Computed properties of YCu2Si (Cmcm)

The starting structure is a calculated one from the Alexandria database (agm002241639).

VASP relaxed the cell in r2SCAN, with PBE PAW potentials (Si, Cu, Y_sv), a 500 eV cutoff, Gaussian smearing of 0.1 eV. A copy was also relaxed with PBEsol (VASP) and the machine-learned potential PET-OMAD-S.

Computing times, on virtual CPUs of a shared Intel Xeon server
Method | k-points | One run
r2SCAN (VASP) | 11×11×6 | not given
r2SCAN (GPAW) | 11×11×6 | 7.2 min on 8 CPUs
PBEsol (VASP) | 11×11×6 | not given
PET-OMAD-S | n/a | under 1 s on 1 CPU
One run is the wall time to compute the 8-atom cell from scratch, at fixed geometry with those k-points, plus any analysis of its bands, orbitals and charges, which differs between methods.

The density of states is a broadened average over interpolated bands, and can be 20% or more from the value at the Fermi level itself.

Property | Method and value
Formation energy (eV/atom) | r2SCAN gives −0.471, PBEsol gives −0.487, PET-OMAD-S gives −0.501
Volume per atom (Å³) | r2SCAN gives 16.26, PBEsol gives 15.84, PET-OMAD-S gives 15.78
Bulk modulus (GPa) | PET-OMAD-S gives 105
Density of states at E_F (states/eV per atom) | r2SCAN gives 0.44, PBEsol gives 0.50

It has no band gap in r2SCAN.

At 0 K, PET-OMAD-S finds no imaginary vibration in a supercell of 64 atoms.

data_YCu2Si
_symmetry_space_group_name_H-M 'Cmcm'
_symmetry_Int_Tables_number 63
_cell_length_a 3.986
_cell_length_b 10.058
_cell_length_c 6.489
_cell_angle_alpha 90
_cell_angle_beta 90
_cell_angle_gamma 90
loop_
_atom_site_label
_atom_site_fract_x
_atom_site_fract_y
_atom_site_fract_z
Si1 0 0.2124 0.25
Cu1 0 0.6396 0.0596
Y1 0 0.0741 0.75